Relaxed structures: Be2Hf

Films of Be2Hf with (11-20) faces were cut to different thicknesses. Each has the bulk's composition, and bare surfaces. The in-plane lattice was held at the bulk's, and all atoms relaxed.

Be2Hf (P6/mmm), relaxed in r2SCAN:
{"group": "P6/mmm", "cell": {"a": 3.778, "c": 3.169}, "sites": [["Be", "2d", "1/3", "2/3", 0.5], ["Hf", "1a", 0, 0, 0]]}

Be2Hf (P6/mmm), relaxed in PBEsol:
{"group": "P6/mmm", "cell": {"a": 3.759, "c": 3.145}, "sites": [["Be", "2d", "1/3", "2/3", 0.5], ["Hf", "1a", 0, 0, 0]]}

The (11-20) surface of Be2Hf (P6/mmm), 3.8 Å film, relaxed in r2SCAN:
6
Lattice="3.1691 0 0 0 6.5437 0 0 0 14.8855" pbc="T T F"
Be 1.585 1.107 6.395
Be 1.585 5.437 6.395
Hf 0 3.272 6.882
Hf 0 0 8.004
Be 1.585 2.165 8.491
Be 1.585 4.379 8.491

The (11-20) surface of Be2Hf (P6/mmm), 3.8 Å film, relaxed in PBEsol:
6
Lattice="3.1447 0 0 0 6.5114 0 0 0 14.8855" pbc="T T F"
Be 1.572 1.11 6.347
Be 1.572 5.402 6.347
Hf 0 3.256 6.933
Hf 0 0 7.952
Be 1.572 2.146 8.539
Be 1.572 4.366 8.539

The (11-20) surface of Be2Hf (P6/mmm), 7.5 Å film, relaxed in r2SCAN:
12
Lattice="3.1691 0 0 0 6.5437 0 0 0 18.6565" pbc="T T F"
Be 1.585 1.094 6.536
Hf 0 3.272 6.544
Be 1.585 5.449 6.536
Hf 0 0 8.411
Be 1.585 2.192 8.386
Be 1.585 4.352 8.386
Hf 0 3.272 10.245
Be 1.585 1.08 10.27
Be 1.585 5.463 10.27
Hf 0 0 12.113
Be 1.585 2.178 12.12
Be 1.585 4.366 12.12

The (11-20) surface of Be2Hf (P6/mmm), 7.5 Å film, relaxed in PBEsol:
12
Lattice="3.1447 0 0 0 6.5114 0 0 0 18.6565" pbc="T T F"
Be 1.572 1.087 6.547
Be 1.572 5.424 6.547
Hf 0 3.256 6.559
Hf 0 0 8.412
Be 1.572 2.182 8.39
Be 1.572 4.329 8.39
Hf 0 3.256 10.244
Be 1.572 1.073 10.267
Be 1.572 5.438 10.267
Hf 0 0 12.098
Be 1.572 2.169 12.11
Be 1.572 4.343 12.11

The (11-20) surface of Be2Hf (P6/mmm), 11.3 Å film, relaxed in r2SCAN:
18
Lattice="3.1691 0 0 0 6.5437 0 0 0 22.4274" pbc="T T F"
Be 1.585 1.09 6.537
Be 1.585 5.454 6.537
Hf 0 3.272 6.575
Hf 0 0 8.377
Be 1.585 2.189 8.39
Be 1.585 4.355 8.39
Hf 0 3.272 10.236
Be 1.585 1.086 10.277
Be 1.585 5.458 10.277
Hf 0 0 12.191
Be 1.585 2.186 12.15
Be 1.585 4.358 12.15
Be 1.585 1.083 14.037
Be 1.585 5.461 14.037
Hf 0 3.272 14.051
Hf 0 0 15.852
Be 1.585 2.182 15.89
Be 1.585 4.362 15.89

The (11-20) surface of Be2Hf (P6/mmm), 11.3 Å film, relaxed in PBEsol:
18
Lattice="3.1447 0 0 0 6.5114 0 0 0 22.4274" pbc="T T F"
Be 1.572 1.084 6.556
Hf 0 3.256 6.597
Be 1.572 5.428 6.556
Hf 0 0 8.392
Be 1.572 2.178 8.401
Be 1.572 4.333 8.401
Hf 0 3.256 10.242
Be 1.572 1.082 10.283
Be 1.572 5.429 10.283
Be 1.572 2.174 12.145
Be 1.572 4.338 12.145
Hf 0 0 12.186
Be 1.572 1.077 14.026
Hf 0 3.256 14.036
Be 1.572 5.434 14.026
Hf 0 0 15.83
Be 1.572 2.172 15.872
Be 1.572 4.339 15.872

The (11-20) surface of Be2Hf (P6/mmm), 15.1 Å film, relaxed in r2SCAN:
24
Lattice="3.1691 0 0 0 6.5437 0 0 0 26.1984" pbc="T T F"
Be 1.585 1.089 6.533
Be 1.585 5.454 6.533
Hf 0 3.272 6.57
Hf 0 0 8.368
Be 1.585 2.193 8.386
Be 1.585 4.351 8.386
Hf 0 3.272 10.245
Be 1.585 1.085 10.271
Be 1.585 5.459 10.271
Hf 0 0 12.163
Be 1.585 2.18 12.153
Be 1.585 4.364 12.153
Be 1.585 1.092 14.046
Hf 0 3.272 14.036
Be 1.585 5.451 14.046
Be 1.585 2.187 15.927
Be 1.585 4.356 15.927
Hf 0 0 15.953
Be 1.585 1.079 17.812
Hf 0 3.272 17.831
Be 1.585 5.465 17.812
Hf 0 0 19.629
Be 1.585 2.183 19.665
Be 1.585 4.361 19.665

The (11-20) surface of Be2Hf (P6/mmm), 15.1 Å film, relaxed in PBEsol:
24
Lattice="3.1447 0 0 0 6.5114 0 0 0 26.1984" pbc="T T F"
Be 1.572 1.082 6.562
Hf 0 3.256 6.605
Be 1.572 5.429 6.562
Hf 0 0 8.393
Be 1.572 2.182 8.409
Be 1.572 4.329 8.409
Be 1.572 1.08 10.286
Hf 0 3.256 10.261
Be 1.572 5.432 10.286
Hf 0 0 12.17
Be 1.572 2.169 12.157
Be 1.572 4.342 12.157
Be 1.572 1.087 14.042
Hf 0 3.256 14.029
Be 1.572 5.425 14.042
Hf 0 0 15.938
Be 1.572 2.176 15.912
Be 1.572 4.335 15.912
Be 1.572 1.073 17.79
Hf 0 3.256 17.806
Be 1.572 5.438 17.79
Hf 0 0 19.594
Be 1.572 2.173 19.636
Be 1.572 4.338 19.636
